Relaxed structures: Ga4PbSi

In Ga4PbSi, one Pb atom in 4 was replaced by Mg, As or Cd. All runs used one cell of 24 atoms, in which the atoms and the lattice relaxed.

Ga4PbSi (R3m), relaxed in PBEsol (VASP):
{"group": "R3m", "cell": {"a": 3.923, "c": 28.03}, "sites": [["Ga", "3a", 0, 0, 0.1799], ["Ga", "3a", 0, 0, 0.3711], ["Ga", "3a", 0, 0, 0.6534], ["Ga", "3a", 0, 0, 0.7959], ["Pb", "3a", 0, 0, 0.9148], ["Si", "3a", 0, 0, 0.085]]}

Mg substituting for Pb in Ga4PbSi (R3m), 1 in 4, relaxed in PBEsol (VASP):
{"group": "R3m", "cell": {"a": 7.709, "c": 28.643}, "sites": [["Ga", "3a", 0, 0, 0.203], ["Ga", "3a", 0, 0, 0.3474], ["Ga", "3a", 0, 0, 0.6377], ["Ga", "3a", 0, 0, 0.8204], ["Ga", "9b", 0.0001, 0.5, 0.204], ["Ga", "9b", 0.1693, 0.3386, 0.1534], ["Ga", "9b", 0.1715, 0.3431, 0.9587], ["Ga", "9b", 0.197, 0.394, 0.6827], ["Mg", "3a", 0, 0, 0.0949], ["Pb", "9b", 0.171, 0.342, 0.4152], ["Si", "3a", 0, 0, 0.9138], ["Si", "9b", 0.1694, 0.3389, 0.2469]]}

As substituting for Pb in Ga4PbSi (R3m), 1 in 4, relaxed in PBEsol (VASP):
{"group": "R3m", "cell": {"a": 7.951, "c": 26.646}, "sites": [["As", "3a", 0, 0, 0.4004], ["Ga", "3a", 0, 0, 0.1663], ["Ga", "3a", 0, 0, 0.2864], ["Ga", "3a", 0, 0, 0.6903], ["Ga", "3a", 0, 0, 0.8597], ["Ga", "9b", 0.0627, 0.5314, 0.1419], ["Ga", "9b", 0.1703, 0.3406, 0.6327], ["Ga", "9b", 0.1719, 0.3438, 0.0168], ["Ga", "9b", 0.1776, 0.3551, 0.2075], ["Pb", "9b", 0.1741, 0.3482, 0.754], ["Si", "3a", 0, 0, 0.5956], ["Si", "9b", 0.0107, 0.5053, 0.5808]]}

Cd substituting for Pb in Ga4PbSi (R3m), 1 in 4, relaxed in PBEsol (VASP):
{"group": "R3m", "cell": {"a": 7.681, "c": 28.767}, "sites": [["Cd", "3a", 0, 0, 0.4142], ["Ga", "3a", 0, 0, 0.1591], ["Ga", "3a", 0, 0, 0.281], ["Ga", "3a", 0, 0, 0.6842], ["Ga", "3a", 0, 0, 0.8581], ["Ga", "9b", 0.0366, 0.5183, 0.1502], ["Ga", "9b", 0.1706, 0.3411, 0.6334], ["Ga", "9b", 0.173, 0.346, 0.2095], ["Ga", "9b", 0.1858, 0.3716, 0.0115], ["Pb", "9b", 0.1745, 0.3489, 0.7487], ["Si", "3a", 0, 0, 0.5942], ["Si", "9b", 0.023, 0.5115, 0.583]]}
